Relaxed structures: Pb2SSe

Films of Pb2SSe with (11-20) faces were cut to different thicknesses. Each has the bulk's composition, and bare surfaces. Indices refer to the conventional cell of the ordered crystal (R-3m). On the cubic axes of the simpler crystal in which S and Se aren't told apart, (11-20) is of the type {110}. The in-plane lattice was held at the bulk's, and all atoms relaxed.

The (11-20) surface of Pb2SSe (R-3m), 4.3 Å film, relaxed in PBEsol (GPAW):
8
Lattice="7.3369 -0.0066 0 -2.4421 6.9229 0 0 0 15.1253" pbc="T T F"
Pb 1.275 1.678 6.56
Pb 3.62 5.238 6.56
Se -1.221 3.461 6.697
S 3.668 -0.003 6.922
S 2.447 3.458 8.203
Se 0 0 8.428
Pb 4.841 1.777 8.566
Pb 0.053 5.139 8.566
